Relaxed structures: Y3Sc3InN7

A uniaxial stress strained Y3Sc3InN7 along [0001]. Positive strain is tensile. The atoms and the rest of the lattice relaxed, so that the only stress is the imposed one.

Y3Sc3InN7 (R3m), -1.5% uniaxial strain along [0001], relaxed in PBE (VASP):
{"group": "R3m", "cell": {"a": 3.357, "c": 55.88}, "sites": [["In", "3a", 0, 0, 0.1433], ["N", "3a", 0, 0, 0.0697], ["N", "3a", 0, 0, 0.2168], ["N", "3a", 0, 0, 0.3578], ["N", "3a", 0, 0, 0.5006], ["N", "3a", 0, 0, 0.6405], ["N", "3a", 0, 0, 0.786], ["N", "3a", 0, 0, 0.9287], ["Sc", "3a", 0, 0, 0.2845], ["Sc", "3a", 0, 0, 0.5728], ["Sc", "3a", 0, 0, 0.7137], ["Y", "3a", 0, 0, 0.4284], ["Y", "3a", 0, 0, 0.8581], ["Y", "3a", 0, 0, 0.9991]]}

Y3Sc3InN7 (R3m), +1.5% uniaxial strain along [0001], relaxed in PBE (VASP):
{"group": "R3m", "cell": {"a": 3.338, "c": 57.582}, "sites": [["In", "3a", 0, 0, 0.8567], ["N", "3a", 0, 0, 0.0713], ["N", "3a", 0, 0, 0.2141], ["N", "3a", 0, 0, 0.3594], ["N", "3a", 0, 0, 0.4994], ["N", "3a", 0, 0, 0.6423], ["N", "3a", 0, 0, 0.7832], ["N", "3a", 0, 0, 0.9303], ["Sc", "3a", 0, 0, 0.2863], ["Sc", "3a", 0, 0, 0.4272], ["Sc", "3a", 0, 0, 0.7154], ["Y", "3a", 0, 0, 0.0009], ["Y", "3a", 0, 0, 0.1418], ["Y", "3a", 0, 0, 0.5717]]}

Y3Sc3InN7 (R3m), +3% uniaxial strain along [0001], relaxed in PBE (VASP):
{"group": "R3m", "cell": {"a": 3.329, "c": 58.433}, "sites": [["In", "3a", 0, 0, 0.8568], ["N", "3a", 0, 0, 0.0713], ["N", "3a", 0, 0, 0.2141], ["N", "3a", 0, 0, 0.3594], ["N", "3a", 0, 0, 0.4994], ["N", "3a", 0, 0, 0.6423], ["N", "3a", 0, 0, 0.7832], ["N", "3a", 0, 0, 0.9303], ["Sc", "3a", 0, 0, 0.2863], ["Sc", "3a", 0, 0, 0.4272], ["Sc", "3a", 0, 0, 0.7154], ["Y", "3a", 0, 0, 0.0009], ["Y", "3a", 0, 0, 0.1418], ["Y", "3a", 0, 0, 0.5717]]}

Y3Sc3InN7 (R3m), +3% uniaxial strain along [0001], other dimensions held, relaxed in PBE (VASP):
{"group": "R3m", "cell": {"a": 3.347, "c": 58.433}, "sites": [["In", "3a", 0, 0, 0.8568], ["N", "3a", 0, 0, 0.0713], ["N", "3a", 0, 0, 0.2142], ["N", "3a", 0, 0, 0.3594], ["N", "3a", 0, 0, 0.4994], ["N", "3a", 0, 0, 0.6423], ["N", "3a", 0, 0, 0.7832], ["N", "3a", 0, 0, 0.9303], ["Sc", "3a", 0, 0, 0.2863], ["Sc", "3a", 0, 0, 0.4272], ["Sc", "3a", 0, 0, 0.7154], ["Y", "3a", 0, 0, 0.0008], ["Y", "3a", 0, 0, 0.1418], ["Y", "3a", 0, 0, 0.5717]]}
